Relaxed structures: SrIr2

The amount of Ru in SrIr2 was varied, by putting it in place of one Ir atom in cells of 24 and 6 atoms. In each cell the atoms and the lattice relaxed.

Ru substituting for Ir in SrIr2 (Fd-3m), 6.25% Ru, relaxed in PBE (VASP):
{"group": "R3m", "cell": {"a": 11.023, "c": 13.362}, "sites": [["Ir", "9b", 0.0877, 0.1754, 0.2879], ["Ir", "9b", 0.1622, 0.0811, 0.9589], ["Ir", "9b", 0.1673, 0.3346, 0.4668], ["Ir", "18c", 0.0838, 0.4129, 0.291], ["Ru", "3a", 0, 0, 0.1414], ["Sr", "3a", 0, 0, 0.4967], ["Sr", "3a", 0, 0, 0.7465], ["Sr", "9b", 0.0023, 0.5011, 0.4974], ["Sr", "9b", 0.1678, 0.3356, 0.0801]]}

Ru substituting for Ir in SrIr2 (Fd-3m), 25% Ru, relaxed in PBE (VASP):
6
Lattice="4.5515 1.6092 -2.7872 4.4995 1.5357 2.66 4.5515 -3.2184 0" pbc="T T T"
Ir 3.9 0.74 -1.38
Ir 3.9 -1.54 -0.063
Sr 6.75 -0.057 -0.127
Sr 10.155 -0.069 -0.148
Ir 1.75 -0.02 -0.063
Ru 4.008 0.892 1.517
